Relaxed structures: SnGe

Films of SnGe were cut with (001) or (100) faces. Hydrogen caps every broken bond. Indices refer to the conventional cell of the ordered crystal (P21). On the tetragonal axes of the simpler crystal in which Ge and Sn aren't told apart, (001) is of the type {001} and (100) is of the type {100}. The in-plane lattice was held at the bulk's, and all atoms relaxed.

SnGe (P21), relaxed in HSE06:
{"group": "P2_1", "cell": {"a": 6.313, "b": 6.369, "c": 7.658, "beta": 90.58}, "sites": [["Ge", "2a", 0.1726, 0.5965, 0.3772], ["Ge", "2a", 0.351, 0.4002, 0.8668], ["Ge", "2a", 0.4332, 0.1426, 0.6304], ["Sn", "2a", 0.0675, 0.8583, 0.1195], ["Sn", "2a", 0.1232, 0.1809, 0.3812], ["Sn", "2a", 0.3913, 0.8216, 0.86]]}

SnGe (P21), relaxed in PBEsol:
{"group": "P2_1", "cell": {"a": 6.287, "b": 6.344, "c": 7.543, "beta": 90.7}, "sites": [["Ge", "2a", 0.1702, 0.5998, 0.3782], ["Ge", "2a", 0.3562, 0.3983, 0.8665], ["Ge", "2a", 0.4347, 0.1484, 0.6207], ["Sn", "2a", 0.0629, 0.851, 0.108], ["Sn", "2a", 0.1194, 0.1816, 0.3699], ["Sn", "2a", 0.3946, 0.8209, 0.8486]]}

SnGe (P21), relaxed in r2SCAN+D3(BJ)-ATM:
{"group": "P2_1", "cell": {"a": 6.306, "b": 6.365, "c": 7.629, "beta": 90.61}, "sites": [["Ge", "2a", 0.1726, 0.5975, 0.3773], ["Ge", "2a", 0.3515, 0.3989, 0.8669], ["Ge", "2a", 0.4341, 0.142, 0.6311], ["Sn", "2a", 0.0666, 0.8593, 0.1197], ["Sn", "2a", 0.124, 0.1823, 0.3817], ["Sn", "2a", 0.3906, 0.82, 0.8597]]}

The (001) surface of SnGe (P21), 15.1 Å film, hydrogen-capped, relaxed in HSE06:
32
Lattice="6.3106 0 0 0 6.3722 0 0 0 28.8314" pbc="T T F"
H 5.181 0.798 6.329
H 2.776 1.074 6.501
H 3.802 4.051 6.576
H 1.058 3.926 6.765
Sn 2.489 4.288 7.674
Sn 6 0.928 7.825
Ge 2.268 0.579 7.877
Ge 2.794 2.37 9.54
Ge 5.259 2.625 9.688
Sn 5.541 5.248 9.718
Sn 0.895 2.081 11.484
Ge 3.608 5.523 11.59
Ge 1.129 5.809 11.554
Sn 3.938 1.184 13.339
Ge 4.172 3.863 13.394
Sn 0.501 4.102 13.512
Sn 5.995 0.916 15.319
Ge 2.324 0.677 15.437
Sn 2.558 4.37 15.493
Ge 2.889 2.337 17.241
Ge 5.367 2.623 17.277
Sn 5.601 5.267 17.347
Sn 0.955 2.062 19.113
Ge 1.238 5.811 19.144
Ge 3.703 5.557 19.291
Ge 4.228 3.765 20.954
Sn 0.497 4.114 21.006
Sn 4.007 1.102 21.158
H 5.438 0.74 22.067
H 2.695 0.865 22.255
H 3.72 4.26 22.331
H 1.315 3.984 22.502

The (001) surface of SnGe (P21), 15.1 Å film, hydrogen-capped, relaxed in PBEsol:
32
Lattice="6.2868 0 0 0 6.3441 0 0 0 28.8314" pbc="T T F"
H 5.167 0.85 6.382
H 2.84 1.066 6.632
H 3.771 3.995 6.691
H 1.013 3.869 6.928
Sn 2.47 4.242 7.819
Sn 6.004 0.966 7.883
Ge 2.29 0.563 8.004
Ge 2.785 2.337 9.685
Sn 5.508 5.217 9.72
Ge 5.246 2.596 9.798
Sn 0.884 2.069 11.627
Ge 3.555 5.491 11.562
Ge 1.083 5.765 11.598
Sn 3.902 1.207 13.267
Ge 4.115 3.88 13.406
Sn 0.462 4.126 13.625
Sn 6.01 0.954 15.206
Ge 2.357 0.708 15.426
Sn 2.57 4.379 15.564
Ge 5.389 2.593 17.233
Sn 5.588 5.241 17.204
Ge 2.917 2.319 17.27
Ge 1.226 5.768 19.033
Sn 0.964 2.044 19.111
Ge 3.687 5.509 19.146
Ge 4.182 3.735 20.827
Sn 0.468 4.138 20.948
Sn 4.002 1.07 21.013
H 5.459 0.697 21.903
H 2.701 0.823 22.141
H 3.632 4.238 22.199
H 1.305 4.022 22.45

The (001) surface of SnGe (P21), 15.1 Å film, hydrogen-capped, relaxed in r2SCAN:
32
Lattice="6.3302 0 0 0 6.3911 0 0 0 28.8314" pbc="T T F"
H 5.203 0.783 6.307
H 2.761 1.08 6.469
H 3.815 4.081 6.55
H 1.073 3.947 6.734
Sn 2.5 4.315 7.649
Ge 2.266 0.591 7.849
Sn 6.014 0.92 7.809
Ge 2.807 2.382 9.503
Ge 5.271 2.629 9.661
Sn 5.557 5.256 9.711
Sn 0.904 2.078 11.451
Ge 1.144 5.822 11.535
Ge 3.623 5.54 11.595
Sn 3.955 1.19 13.348
Ge 4.193 3.876 13.393
Sn 0.507 4.106 13.486
Sn 6.01 0.91 15.345
Ge 2.324 0.68 15.439
Sn 2.562 4.386 15.483
Ge 2.893 2.344 17.236
Ge 5.372 2.626 17.297
Sn 5.613 5.273 17.38
Sn 0.96 2.06 19.12
Ge 1.245 5.825 19.171
Ge 3.71 5.577 19.328
Ge 4.251 3.787 20.982
Sn 0.503 4.115 21.023
Sn 4.016 1.12 21.182
H 5.444 0.751 22.098
H 2.701 0.885 22.281
H 3.755 4.275 22.362
H 1.314 3.978 22.524

The (001) surface of SnGe (P21), 15.1 Å film, hydrogen-capped, relaxed in r2SCAN+D3(BJ)-ATM:
32
Lattice="6.3045 0 0 0 6.3639 0 0 0 28.8314" pbc="T T F"
H 5.186 0.794 6.335
H 2.77 1.079 6.524
H 3.801 4.047 6.599
H 1.056 3.921 6.787
Sn 2.487 4.289 7.698
Sn 5.992 0.923 7.839
Ge 2.264 0.586 7.897
Ge 2.795 2.368 9.554
Ge 5.252 2.616 9.701
Sn 5.533 5.233 9.731
Sn 0.897 2.069 11.493
Ge 3.602 5.519 11.602
Ge 1.132 5.795 11.558
Sn 3.935 1.191 13.341
Ge 4.168 3.865 13.397
Sn 0.497 4.095 13.514
Sn 5.993 0.913 15.318
Ge 2.322 0.683 15.434
Sn 2.555 4.373 15.491
Ge 2.888 2.337 17.23
Ge 5.358 2.613 17.273
Sn 5.593 5.251 17.338
Sn 0.957 2.051 19.1
Ge 1.238 5.797 19.131
Ge 3.695 5.55 19.277
Ge 4.226 3.768 20.934
Sn 0.498 4.105 20.992
Sn 4.003 1.107 21.134
H 5.434 0.739 22.044
H 2.69 0.865 22.233
H 3.72 4.261 22.307
H 1.304 3.975 22.497

The (100) surface of SnGe (P21), 12.6 Å film, hydrogen-capped, relaxed in HSE06:
32
Lattice="6.3722 0 0 0 7.6539 0 0 0 28.248" pbc="T T F"
H 0.87 6.937 6.558
H 5.37 3.557 7.166
Sn 0.789 6.586 8.243
H 4.111 0.645 8.502
H 2.038 3.409 8.493
Sn 5.187 4.573 8.556
Ge 2.584 4.784 8.972
Ge 3.839 1.01 9.988
Sn 1.168 0.995 10.174
Ge 5.534 2.77 10.513
Ge 2.344 4.901 11.439
Sn 4.369 6.65 11.689
Ge 0.678 6.692 11.935
Ge 5.777 2.942 13.002
Sn 2.044 2.995 13.354
Sn 4.093 0.991 13.696
Sn 0.907 6.819 14.552
Sn 5.231 4.815 14.894
Ge 2.591 4.868 15.246
Ge 3.864 1.118 16.314
Sn 1.183 1.16 16.559
Ge 5.53 2.909 16.809
Ge 2.348 5.04 17.735
Sn 4.354 6.816 18.074
Ge 0.653 6.801 18.26
Ge 5.77 3.027 19.276
Sn 2.001 3.237 19.692
H 0.925 7.165 19.746
H 5.224 4.401 19.755
Sn 3.976 1.225 20.005
H 2.184 4.253 21.082
H 4.056 0.874 21.69

The (100) surface of SnGe (P21), 12.6 Å film, hydrogen-capped, relaxed in PBEsol:
32
Lattice="6.3441 0 0 0 7.5436 0 0 0 28.248" pbc="T T F"
H 0.854 6.896 6.569
H 5.379 3.487 7.205
Sn 0.76 6.561 8.268
H 4.127 0.656 8.498
H 1.978 3.326 8.474
Sn 5.139 4.549 8.566
Ge 2.527 4.715 8.956
Ge 3.856 1.001 10.002
Sn 1.19 1.059 10.205
Ge 5.499 2.795 10.555
Ge 2.317 4.761 11.426
Sn 4.378 6.475 11.654
Ge 0.71 6.6 11.926
Ge 5.728 2.908 13.036
Sn 2.028 2.874 13.362
Sn 4.103 0.888 13.708
Sn 0.931 6.81 14.54
Sn 5.2 4.824 14.886
Ge 2.556 4.79 15.212
Ge 3.882 1.098 16.322
Sn 1.206 1.223 16.595
Ge 5.489 2.937 16.822
Ge 2.327 4.903 17.693
Sn 4.362 6.639 18.043
Ge 0.684 6.696 18.246
Ge 5.7 2.983 19.292
Sn 1.967 3.149 19.682
H 5.15 4.372 19.774
H 0.955 7.042 19.75
Sn 3.932 1.137 19.98
H 2.207 4.211 21.043
H 4.027 0.802 21.679

The (100) surface of SnGe (P21), 12.6 Å film, hydrogen-capped, relaxed in r2SCAN:
32
Lattice="6.3911 0 0 0 7.698 0 0 0 28.248" pbc="T T F"
H 0.877 6.945 6.538
H 5.379 3.573 7.164
Sn 0.791 6.608 8.228
H 4.125 0.654 8.5
H 2.052 3.443 8.506
Sn 5.203 4.589 8.559
Ge 2.596 4.819 8.97
Ge 3.847 1.018 9.982
Sn 1.169 0.991 10.153
Ge 5.55 2.77 10.507
Ge 2.352 4.953 11.433
Sn 4.381 6.705 11.692
Ge 0.68 6.734 11.929
Ge 5.797 2.956 12.996
Sn 2.05 3.035 13.345
Sn 4.099 1.016 13.696
Sn 0.903 6.839 14.552
Sn 5.245 4.82 14.903
Ge 2.602 4.9 15.252
Ge 3.875 1.121 16.319
Sn 1.186 1.15 16.556
Ge 5.548 2.903 16.815
Ge 2.354 5.085 17.741
Sn 4.365 6.865 18.095
Ge 0.652 6.837 18.266
Ge 5.792 3.036 19.278
Sn 2.007 3.267 19.689
H 5.248 4.412 19.742
H 0.929 7.201 19.748
Sn 3.986 1.248 20.02
H 2.184 4.282 21.084
H 4.073 0.91 21.71

The (100) surface of SnGe (P21), 12.6 Å film, hydrogen-capped, relaxed in r2SCAN+D3(BJ)-ATM:
32
Lattice="6.3639 0 0 0 7.6294 0 0 0 28.248" pbc="T T F"
H 0.876 6.914 6.549
H 5.37 3.52 7.188
Sn 0.783 6.572 8.237
H 4.113 0.654 8.511
H 2.029 3.399 8.498
Sn 5.176 4.556 8.566
Ge 2.574 4.771 8.972
Ge 3.839 1.012 9.994
Sn 1.171 1.001 10.173
Ge 5.527 2.765 10.527
Ge 2.34 4.886 11.432
Sn 4.368 6.626 11.691
Ge 0.683 6.671 11.931
Ge 5.765 2.933 13.007
Sn 2.035 2.987 13.349
Sn 4.084 0.986 13.702
Sn 0.902 6.799 14.546
Sn 5.217 4.798 14.9
Ge 2.583 4.853 15.241
Ge 3.864 1.114 16.317
Sn 1.186 1.16 16.557
Ge 5.522 2.899 16.816
Ge 2.345 5.02 17.721
Sn 4.353 6.785 18.075
Ge 0.657 6.773 18.254
Ge 5.755 3.015 19.276
Sn 1.994 3.23 19.682
H 0.931 7.131 19.737
H 5.211 4.387 19.75
Sn 3.965 1.213 20.011
H 2.188 4.266 21.06
H 4.058 0.871 21.699
